Relaxed structures: IrO2

A uniaxial stress strained IrO2 along [001]. Positive strain is tensile. The atoms and the rest of the lattice relaxed, so that the only stress is the imposed one.

IrO2 (P42/mnm), -2% uniaxial strain along [001], relaxed in r2SCAN (our DFT code):
{"group": "P4_2/mnm", "cell": {"a": 4.52, "c": 3.099}, "sites": [["Ir", "2a", 0, 0, 0], ["O", "4f", 0.1936, 0.8064, 0.5]]}

IrO2 (P42/mnm), -2% uniaxial strain along [001], relaxed in PBEsol (our DFT code):
{"group": "P4_2/mnm", "cell": {"a": 4.505, "c": 3.091}, "sites": [["Ir", "2a", 0, 0, 0], ["O", "4f", 0.1935, 0.8065, 0.5]]}

IrO2 (P42/mnm), -2% uniaxial strain along [001], relaxed in SCAN (VASP):
{"group": "P4_2/mnm", "cell": {"a": 4.513, "c": 3.103}, "sites": [["Ir", "2a", 0, 0, 0], ["O", "4f", 0.1934, 0.8066, 0.5]]}

IrO2 (P42/mnm), -2% uniaxial strain along [001], relaxed in LDA (SIESTA):
{"group": "P4_2/mnm", "cell": {"a": 4.461, "c": 3.079}, "sites": [["Ir", "2a", 0, 0, 0], ["O", "4f", 0.1932, 0.8068, 0.5]]}

IrO2 (P42/mnm), -1% uniaxial strain along [001], relaxed in r2SCAN (our DFT code):
{"group": "P4_2/mnm", "cell": {"a": 4.503, "c": 3.13}, "sites": [["Ir", "2a", 0, 0, 0], ["O", "4f", 0.1925, 0.8075, 0.5]]}

IrO2 (P42/mnm), -1% uniaxial strain along [001], relaxed in PBEsol (our DFT code):
{"group": "P4_2/mnm", "cell": {"a": 4.488, "c": 3.122}, "sites": [["Ir", "2a", 0, 0, 0], ["O", "4f", 0.1923, 0.8077, 0.5]]}

IrO2 (P42/mnm), -1% uniaxial strain along [001], relaxed in SCAN (VASP):
{"group": "P4_2/mnm", "cell": {"a": 4.497, "c": 3.134}, "sites": [["Ir", "2a", 0, 0, 0], ["O", "4f", 0.1923, 0.8077, 0.5]]}

IrO2 (P42/mnm), -1% uniaxial strain along [001], relaxed in LDA (SIESTA):
{"group": "P4_2/mnm", "cell": {"a": 4.444, "c": 3.11}, "sites": [["Ir", "2a", 0, 0, 0], ["O", "4f", 0.1921, 0.8079, 0.5]]}

IrO2 (P42/mnm), +1% uniaxial strain along [001], relaxed in r2SCAN (our DFT code):
{"group": "P4_2/mnm", "cell": {"a": 4.472, "c": 3.193}, "sites": [["Ir", "2a", 0, 0, 0], ["O", "4f", 0.1905, 0.8095, 0.5]]}

IrO2 (P42/mnm), +1% uniaxial strain along [001], relaxed in PBEsol (our DFT code):
{"group": "P4_2/mnm", "cell": {"a": 4.457, "c": 3.185}, "sites": [["Ir", "2a", 0, 0, 0], ["O", "4f", 0.1902, 0.8098, 0.5]]}

IrO2 (P42/mnm), +1% uniaxial strain along [001], relaxed in SCAN (VASP):
{"group": "P4_2/mnm", "cell": {"a": 4.466, "c": 3.198}, "sites": [["Ir", "2a", 0, 0, 0], ["O", "4f", 0.1903, 0.8097, 0.5]]}

IrO2 (P42/mnm), +1% uniaxial strain along [001], relaxed in LDA (SIESTA):
{"group": "P4_2/mnm", "cell": {"a": 4.412, "c": 3.173}, "sites": [["Ir", "2a", 0, 0, 0], ["O", "4f", 0.19, 0.81, 0.5]]}

IrO2 (P42/mnm), +2% uniaxial strain along [001], relaxed in r2SCAN (our DFT code):
{"group": "P4_2/mnm", "cell": {"a": 4.459, "c": 3.225}, "sites": [["Ir", "2a", 0, 0, 0], ["O", "4f", 0.1896, 0.8104, 0.5]]}

IrO2 (P42/mnm), +2% uniaxial strain along [001], relaxed in PBEsol (our DFT code):
{"group": "P4_2/mnm", "cell": {"a": 4.442, "c": 3.217}, "sites": [["Ir", "2a", 0, 0, 0], ["O", "4f", 0.1893, 0.8107, 0.5]]}

IrO2 (P42/mnm), +2% uniaxial strain along [001], relaxed in SCAN (VASP):
{"group": "P4_2/mnm", "cell": {"a": 4.453, "c": 3.229}, "sites": [["Ir", "2a", 0, 0, 0], ["O", "4f", 0.1894, 0.8106, 0.5]]}

IrO2 (P42/mnm), +2% uniaxial strain along [001], relaxed in LDA (SIESTA):
{"group": "P4_2/mnm", "cell": {"a": 4.398, "c": 3.204}, "sites": [["Ir", "2a", 0, 0, 0], ["O", "4f", 0.189, 0.811, 0.5]]}

IrO2 (P42/mnm), +2% uniaxial strain along [001], other dimensions held, relaxed in r2SCAN (our DFT code):
{"group": "P4_2/mnm", "cell": {"a": 4.487, "c": 3.225}, "sites": [["Ir", "2a", 0, 0, 0], ["O", "4f", 0.1899, 0.8101, 0.5]]}

IrO2 (P42/mnm), +2% uniaxial strain along [001], other dimensions held, relaxed in PBEsol (our DFT code):
{"group": "P4_2/mnm", "cell": {"a": 4.472, "c": 3.217}, "sites": [["Ir", "2a", 0, 0, 0], ["O", "4f", 0.1897, 0.8103, 0.5]]}

IrO2 (P42/mnm), +2% uniaxial strain along [001], other dimensions held, relaxed in SCAN (VASP):
{"group": "P4_2/mnm", "cell": {"a": 4.481, "c": 3.229}, "sites": [["Ir", "2a", 0, 0, 0], ["O", "4f", 0.1898, 0.8102, 0.5]]}

IrO2 (P42/mnm), +2% uniaxial strain along [001], other dimensions held, relaxed in LDA (SIESTA):
{"group": "P4_2/mnm", "cell": {"a": 4.428, "c": 3.204}, "sites": [["Ir", "2a", 0, 0, 0], ["O", "4f", 0.1895, 0.8105, 0.5]]}
